Relaxed structures: Hf3Ti2C2N3

One point defect at a time was put into Hf3Ti2C2N3: C vacancy (next to 2 Hf and 4 Ti); Ti vacancy (next to 4 C and 2 N); Hf vacancy (site 3 of 3). The perfect cell has 50 atoms. Its lattice was held, and the atoms relaxed.

Hf3Ti2C2N3 (Imm2), relaxed in PBEsol:
{"group": "Imm2", "cell": {"a": 3.139, "b": 4.453, "c": 15.649}, "sites": [["C", "2b", 0, 0.5, 0.6025], ["C", "2b", 0, 0.5, 0.8018], ["Hf", "2a", 0, 0, 0.0004], ["Hf", "2a", 0, 0, 0.6021], ["Hf", "2a", 0, 0, 0.7994], ["N", "2b", 0, 0.5, 0.2002], ["N", "2b", 0, 0.5, 0.3993], ["N", "2b", 0, 0.5, 0.9977], ["Ti", "2a", 0, 0, 0.2017], ["Ti", "2a", 0, 0, 0.395]]}

A neutral C vacancy (next to 2 Hf and 4 Ti) in Hf3Ti2C2N3 (Imm2), 50-atom cell, relaxed in r2SCAN:
49
Lattice="-6.3186 4.4849 0 -4.7389 -2.2424 -7.8727 -4.7389 -2.2424 7.8727" pbc="T T T"
N -7.895 0.003 -7.844
N -6.319 -2.242 -6.284
Ti -9.478 0 -6.213
Hf -7.894 -2.228 -4.718
C -7.906 0.026 -4.744
Hf -11.061 2.228 -4.718
Hf -7.9 2.202 -4.725
N -6.319 -2.242 -3.157
Ti -9.478 0 -3.163
Ti -6.315 0.031 -3.189
N -9.477 2.26 -3.161
Ti -3.26 0.011 -3.091
Hf -7.884 -2.237 -1.6
Hf -4.753 -2.248 -1.6
C -11.057 -0.004 -1.612
C -7.899 0.004 -1.612
C -4.735 0 -1.608
Hf -7.914 2.251 -1.595
N -9.484 -2.249 0.026
Hf -12.648 0.001 -0.017
Hf -9.478 0 0.005
Hf -6.308 -0.001 -0.017
Hf -3.155 0.016 0.011
N -9.472 2.249 0.026
N -6.322 2.239 0.029
Hf -6.323 4.469 0.011
N -6.319 -2.242 0.052
Ti -8.005 -2.227 1.536
Ti -10.951 2.227 1.536
N -14.211 0.019 1.596
N -11.069 0.019 1.587
N -7.887 -0.019 1.587
N -4.745 -0.019 1.596
Ti -11.028 -2.198 1.66
Ti -7.928 2.198 1.66
C -9.458 -2.246 3.134
Hf -6.317 0.041 3.148
C -9.498 2.246 3.134
C -6.311 2.216 3.129
Hf -9.478 0 3.161
N -11.071 0.019 4.721
N -7.885 -0.019 4.721
N -4.739 -0.018 4.712
Ti -7.902 2.211 4.684
Ti -10.957 2.231 4.782
C -6.319 -2.242 6.233
Hf -9.478 0 6.272
Hf -6.302 -0.009 6.278
C -9.482 2.243 6.264

A neutral C vacancy (next to 2 Hf and 4 Ti) in Hf3Ti2C2N3 (Imm2), 50-atom cell, relaxed in PBEsol:
49
Lattice="-6.2776 4.4534 0 -4.7082 -2.2267 -7.8245 -4.7082 -2.2267 7.8245" pbc="T T T"
N -7.843 0.004 -7.783
N -6.278 -2.227 -6.246
Ti -9.416 0 -6.191
Hf -7.844 -2.214 -4.688
C -7.853 0.028 -4.712
Hf -10.989 2.214 -4.688
Hf -7.847 2.19 -4.693
Ti -6.277 0.026 -3.166
N -6.278 -2.227 -3.136
Ti -9.416 0 -3.146
Ti -3.237 0.01 -3.072
N -9.416 2.244 -3.141
Hf -7.833 -2.221 -1.587
Hf -4.722 -2.232 -1.587
C -10.986 -0.004 -1.615
C -7.847 0.004 -1.615
C -4.705 -0.001 -1.609
Hf -7.862 2.235 -1.583
N -9.425 -2.234 0.036
Hf -12.564 0.002 -0.008
Hf -9.416 0 0.008
Hf -6.269 -0.002 -0.008
Hf -3.135 0.015 0.014
N -9.408 2.234 0.036
N -6.281 2.223 0.041
Hf -6.281 4.438 0.014
N -6.278 -2.227 0.067
Ti -7.959 -2.213 1.513
Ti -10.874 2.213 1.513
Ti -10.964 -2.186 1.635
N -14.118 0.021 1.587
N -10.998 0.022 1.578
N -7.835 -0.022 1.578
N -4.715 -0.021 1.587
Ti -7.869 2.186 1.635
C -9.398 -2.23 3.115
Hf -9.416 0 3.142
Hf -6.277 0.037 3.132
C -9.435 2.23 3.115
C -6.271 2.199 3.113
N -10.997 0.02 4.693
N -7.835 -0.02 4.693
N -4.709 -0.017 4.684
Ti -7.848 2.2 4.658
Ti -10.887 2.217 4.753
C -6.278 -2.227 6.182
Hf -9.416 0 6.238
Hf -6.263 -0.008 6.242
C -9.419 2.227 6.216

A neutral Ti vacancy (next to 4 C and 2 N) in Hf3Ti2C2N3 (Imm2), 50-atom cell, relaxed in r2SCAN:
49
Lattice="-6.3186 4.4849 0 -4.7389 -2.2424 -7.8727 -4.7389 -2.2424 7.8727" pbc="T T T"
N -7.898 0 -7.83
N -6.319 -2.249 -6.28
N -9.477 2.249 -6.28
Ti -9.463 0.011 -6.205
Ti -6.333 -0.011 -6.205
Hf -4.739 -2.242 -4.731
C -7.898 0 -4.75
N -6.322 -2.257 -3.153
N -9.486 -2.096 -3.151
Ti -9.457 0.037 -3.174
Ti -6.339 -0.037 -3.174
N -6.31 2.096 -3.151
N -9.475 2.257 -3.153
Hf -7.929 -2.286 -1.631
Hf -4.739 -2.242 -1.6
C -11.051 0.003 -1.599
C -7.898 0 -1.608
C -4.745 -0.003 -1.599
Hf -7.867 2.286 -1.631
C -14.149 -0.005 -1.547
C -1.647 0.005 -1.547
N -9.478 -2.243 0.012
N -6.319 -2.244 0.012
Hf -12.613 0.003 0.014
Hf -9.469 0.009 -0.017
Hf -6.327 -0.009 -0.017
Hf -3.183 -0.003 0.014
N -9.477 2.244 0.012
N -6.318 2.243 0.012
Ti -7.934 -2.256 1.645
N -11.047 0.009 1.608
N -7.898 0 1.588
N -4.75 -0.009 1.608
Ti -7.862 2.256 1.645
Ti -4.739 -2.242 1.725
C -6.395 -2.239 3.026
C -9.401 2.239 3.026
C -9.48 -2.242 3.108
C -6.316 2.242 3.108
Hf -12.602 0.038 3.183
Hf -9.489 0.028 3.178
Hf -6.307 -0.028 3.178
Hf -3.194 -0.038 3.183
Ti -7.884 -2.245 4.716
N -7.898 0 4.721
Ti -7.912 2.245 4.716
Hf -9.49 0.029 6.245
Hf -6.306 -0.029 6.245
Hf -4.739 -2.242 7.806

A neutral Ti vacancy (next to 4 C and 2 N) in Hf3Ti2C2N3 (Imm2), 50-atom cell, relaxed in PBEsol:
49
Lattice="-6.2776 4.4534 0 -4.7082 -2.2267 -7.8245 -4.7082 -2.2267 7.8245" pbc="T T T"
N -7.847 0 -7.774
N -6.279 -2.231 -6.244
Ti -9.404 0.011 -6.181
Ti -6.29 -0.011 -6.181
N -9.415 2.231 -6.244
Hf -4.708 -2.227 -4.7
C -7.847 0 -4.719
Ti -9.399 0.041 -3.153
Ti -6.295 -0.041 -3.153
N -6.28 -2.243 -3.133
N -9.425 -2.086 -3.131
N -6.269 2.086 -3.131
N -9.414 2.243 -3.133
Hf -7.878 -2.264 -1.618
Hf -4.708 -2.227 -1.587
C -14.062 -0.005 -1.555
C -10.979 0.002 -1.6
C -7.847 0 -1.607
C -4.715 -0.002 -1.6
C -1.631 0.005 -1.555
Hf -7.816 2.264 -1.618
N -9.418 -2.226 0.025
N -6.279 -2.229 0.025
Hf -12.533 0.003 0.019
Hf -9.408 0.009 -0.009
Hf -6.286 -0.009 -0.009
Hf -3.161 -0.003 0.019
N -9.415 2.229 0.025
N -6.276 2.226 0.025
Ti -7.88 -2.239 1.62
N -10.976 0.008 1.594
N -7.847 0 1.578
N -4.718 -0.008 1.594
Ti -7.814 2.239 1.62
Ti -4.708 -2.227 1.698
C -6.348 -2.223 3.017
C -9.346 2.223 3.017
C -9.42 -2.226 3.094
C -6.274 2.226 3.094
Hf -12.522 0.035 3.164
Hf -9.427 0.025 3.161
Hf -6.267 -0.025 3.161
Hf -3.172 -0.035 3.164
Ti -7.833 -2.229 4.686
N -7.847 0 4.693
Ti -7.861 2.229 4.686
Hf -9.428 0.024 6.21
Hf -6.266 -0.024 6.21
Hf -4.708 -2.227 7.768

A neutral Hf vacancy (site 3 of 3) in Hf3Ti2C2N3 (Imm2), 50-atom cell, relaxed in r2SCAN:
49
Lattice="-6.3186 4.4849 0 -4.7389 -2.2424 -7.8727 -4.7389 -2.2424 7.8727" pbc="T T T"
N -6.316 -2.234 -6.279
N -9.478 2.242 -6.279
Ti -6.319 0 -6.207
C -7.909 -0.01 -4.758
Hf -4.736 -2.207 -4.72
Hf -7.901 2.207 -4.72
N -6.318 -2.24 -3.151
Ti -9.504 -0.041 -3.207
N -9.478 2.242 -3.156
N -6.319 2.24 -3.151
N -9.391 -2.251 -3.098
Ti -6.319 0 -3.148
Hf -7.872 -2.231 -1.572
Hf -4.732 -2.235 -1.6
C -11.072 -0.008 -1.634
C -7.891 -0.001 -1.592
C -4.746 0.001 -1.592
Hf -7.905 2.235 -1.6
Hf -4.765 2.231 -1.572
Hf -9.48 -4.454 -0.013
N -12.631 -2.244 0
N -9.484 -2.241 0
Hf -12.635 -0.031 -0.013
Hf -9.5 -0.02 -0.049
Hf -3.137 0.02 -0.049
N -9.478 2.242 0
N -6.305 -2.24 0.058
Hf -6.319 0 0.119
N -6.332 2.24 0.058
N -7.974 0.007 1.534
N -4.663 -0.007 1.534
N -11.06 -0.009 1.594
Ti -7.82 -2.172 1.707
Ti -4.786 -2.197 1.692
Ti -7.851 2.197 1.692
Ti -4.817 2.172 1.707
C -6.306 -2.261 3.124
C -9.467 -2.232 3.115
Hf -9.396 0.004 3.144
Hf -3.241 -0.004 3.144
C -9.478 2.242 3.12
C -6.331 2.261 3.124
Ti -7.873 -2.201 4.666
Ti -4.751 -2.216 4.677
Ti -7.887 2.216 4.677
N -7.985 0.009 4.774
Hf -6.319 0 6.096
C -6.304 -2.235 6.239
C -9.478 2.242 6.275

A neutral Hf vacancy (site 3 of 3) in Hf3Ti2C2N3 (Imm2), 50-atom cell, relaxed in PBEsol:
49
Lattice="-6.2776 4.4534 0 -4.7082 -2.2267 -7.8245 -4.7082 -2.2267 7.8245" pbc="T T T"
N -7.839 -0.002 -7.812
N -6.279 -2.221 -6.241
Ti -6.278 0 -6.186
N -9.416 2.227 -6.243
Hf -4.704 -2.201 -4.688
C -7.858 -0.007 -4.726
Hf -7.851 2.201 -4.688
Ti -9.439 -0.046 -3.183
N -9.341 -2.233 -3.088
N -6.281 -2.226 -3.134
Ti -6.278 0 -3.132
N -9.416 2.227 -3.137
Hf -7.818 -2.217 -1.561
Hf -4.7 -2.221 -1.591
C -10.999 -0.007 -1.632
C -7.84 -0.001 -1.593
C -4.715 0.001 -1.593
Hf -7.855 2.221 -1.591
Hf -4.737 2.217 -1.561
Hf -9.417 -4.427 -0.004
N -9.424 -2.225 0.012
Hf -12.555 -0.026 -0.004
Hf -9.44 -0.017 -0.041
Hf -3.115 0.017 -0.041
N -9.416 2.227 0.022
N -6.267 -2.225 0.067
Hf -6.278 0 0.111
N -6.288 2.225 0.067
N -7.912 0.006 1.535
N -4.643 -0.006 1.535
N -10.985 -0.006 1.583
Ti -7.777 -2.157 1.682
Ti -4.746 -2.182 1.662
Ti -7.809 2.182 1.662
Ti -4.778 2.157 1.682
C -9.405 -2.22 3.099
C -6.268 -2.229 3.107
Hf -9.347 0.004 3.128
Hf -3.208 -0.004 3.128
C -9.416 2.227 3.105
C -6.287 2.229 3.107
Ti -7.825 -2.181 4.641
Ti -4.717 -2.197 4.65
N -10.983 0 4.691
N -7.922 0.007 4.737
Ti -7.838 2.197 4.65
Hf -6.278 0 6.077
C -6.265 -2.22 6.193
C -9.416 2.227 6.223
